Relaxed structures: Hf3Zr3N4

The amount of O in Hf3Zr3N4 was varied, by putting it in place of one N atom (site 4 of 4) in cells of 20 and 10 atoms. In each cell the atoms and the lattice relaxed.

O substituting for N (site 4 of 4) in Hf3Zr3N4 (Cm), 12.5% O, relaxed in PBEsol (Quantum ESPRESSO):
20
Lattice="5.5654 3.214 0.0024 -5.5664 3.2156 -0.005 0.9342 -1.6106 7.772" pbc="T T T"
Hf 2.765 1.634 0.019
Hf 0.036 3.213 0.025
Hf 2.765 4.794 0.013
N -0.948 1.612 1.268
N -3.689 3.217 1.253
N 1.873 3.213 1.259
N -0.948 4.82 1.262
Zr 0.926 1.607 2.603
Hf -1.857 3.217 2.576
Hf 3.71 3.212 2.586
Zr 0.923 4.823 2.588
Zr -2.809 1.604 5.132
Zr 0.02 -0.034 5.151
Zr 2.792 1.607 5.192
Zr 0.021 3.243 5.154
N 1.864 -0.001 6.509
N 4.642 1.601 6.51
N 1.862 3.208 6.508
O -0.92 1.605 6.555
Hf -4.629 1.606 7.76

O substituting for N (site 4 of 4) in Hf3Zr3N4 (Cm), 25% O, relaxed in PBEsol (Quantum ESPRESSO):
10
Lattice="0 3.2174 0 5.5751 0 0.0014 -0.9324 -1.6087 -7.7592" pbc="T T T"
Hf 1.817 0 -7.721
Hf -0.895 1.609 -7.745
N 3.688 0 -6.505
N 0.947 1.609 -6.506
Zr -0.005 0 -5.176
Hf 2.785 1.609 -5.181
Zr 1.833 0 -2.602
Zr 4.676 1.609 -2.634
N 0.932 1.609 -1.263
O 3.716 0 -1.217
